Crystal record: Os4Hg3Si3 (C2/m)

Os4Hg3Si3 was modelled from Os4Cd3Si3 (C2/m; itself made from Ru2Al3 by substitution) by replacing Cd by Hg.

How was it computed?
Structure relaxed by PBEsol in the program GPAW. Relaxed separately: the machine-learned potential PET-MAD-S 1.6.

Computing times, on virtual CPUs of a shared Intel Xeon server
Method | k-points | One run
PBEsol (GPAW) | 10×5×10 | 5.6 min on 8 CPUs
revTPSS (VASP) | 10×5×10 | not given
PET-MAD-S 1.6 | n/a | under 1 s on 1 CPU
One run is the wall time to compute the 10-atom cell from scratch, at fixed geometry with those k-points, plus any analysis of its bands, orbitals and charges, which differs between methods.

An atom moved by 1.1 Å as the cell relaxed, so its bonds may not be those that it was built with. The cell's proportions changed by 89% as it relaxed. The density of states is a broadened average over interpolated bands, and can be 20% or more from the value at the Fermi level itself.

Where are the atoms?
The crystal is monoclinic (C2/m). Its primitive cell in POSCAR format:
Os4Hg3Si3
1.0
0 2.8922 0
-0.8065 0 -9.008
-6.7057 -1.4461 -1.8305
Si Hg Os
3 3 4
Direct
0 0 0
0.1755 0.1108 0.3509
0.8245 0.8892 0.6491
0.8202 0.3718 0.6404
0 0.5 0
0.1798 0.6282 0.3596
0.5256 0.2144 0.0511
0.3497 0.0984 0.6994
0.6503 0.9016 0.3006
0.4744 0.7856 0.9489

What is known of its stability?
At 0 K, PET-MAD-S 1.6 finds no imaginary vibration in a supercell of 80 atoms. In PBEsol it is unstable against its elements.

What does the calculation predict?
Property | PBEsol | PET-MAD-S 1.6
Formation energy (eV/atom) | 0.148 | 0.212
Volume per atom (Å³) | 17.04 | 17.22
Bulk modulus (GPa) | n/a | 135
Density of states at E_F (states/eV per atom) | 0.60 | n/a

It has no band gap in PBEsol, and the states at the Fermi level are mainly Os d.